TaCo6Si6 (P6/mmm)

The starting structure is that of TiCo6Ge6 (P6/mmm), with Ge replaced by Si and Ti replaced by Ta.

The geometry is from r2SCAN (our DFT code, 500 eV cutoff) under symmetry constraints. Single-point runs followed with the hybrid HSE06 (our DFT code). Values from PBEsol (our DFT code) and the machine-learned potential PET-OMat-S follow a separate relaxation.

Computing times, on virtual CPUs of a shared AMD EPYC server
Method | k-points | One run
r2SCAN (our DFT code) | 8×8×4 | 50 s on 1 CPU
r2SCAN (VASP) | 8×8×4 | not given
PBEsol (our DFT code) | 8×8×4 | 21 s on 1 CPU
r2SCAN+rVV10 (our DFT code) | 8×8×4 | 49 s on 1 CPU
HSE06 (our DFT code) | 8×8×4 | 43 s on 8 CPUs
HISS (our DFT code) | 8×8×4 | 53 s on 8 CPUs
PET-OMat-S | n/a | under 1 s on 1 CPU
One run is the wall time to compute the 13-atom cell from scratch, at fixed geometry with those k-points, plus any analysis of its bands, orbitals and charges, which differs between methods.

The properties listed below are for a state with no moment on Co. HSE06 tends to make a metal's bands too wide and its moments too large, so a GGA is often nearer to measurement. The density of states is a broadened average over interpolated bands, and can be 20% or more from the value at the Fermi level itself.

Property | r2SCAN | HSE06 | PBEsol | PET-OMat-S
Formation energy (eV/atom) | −0.408 | n/a | −0.615 | −0.503
Volume per atom (Å³) | 11.48 | n/a | 11.45 | 11.81
Bulk modulus (GPa) | n/a | n/a | 236 | 211
Density of states within 0.4 eV of E_F (states/eV per atom) | 0.50 | 0.26 | 0.62 | n/a
Shear modulus (GPa) | n/a | n/a | 152 | 131
Debye temperature from elasticity (K) | n/a | n/a | 644 | 602
Highest phonon at Γ (cm⁻¹) | n/a | n/a | 507 | 485

It has no band gap in r2SCAN, and the states at the Fermi level are mainly Co d. It has none in HSE06 or HISS either.

At 0 K, PBEsol finds it unstable, with imaginary vibration at the zone centre (down to 51i cm⁻¹).

The crystal is hexagonal (P6/mmm). Its primitive cell in POSCAR format:
TaCo6Si6
1.0
4.8203 0 0
-2.4101 4.1745 0
0 0 7.4187
Si Co Ta
6 6 1
Direct
0.6667 0.3333 0
0.3333 0.6667 0
0.6667 0.3333 0.5
0.3333 0.6667 0.5
0 0 0.6606
0 0 0.3394
0.5 0.5 0.7504
0.5 0 0.7504
0 0.5 0.7504
0.5 0.5 0.2496
0.5 0 0.2496
0 0.5 0.2496
0 0 0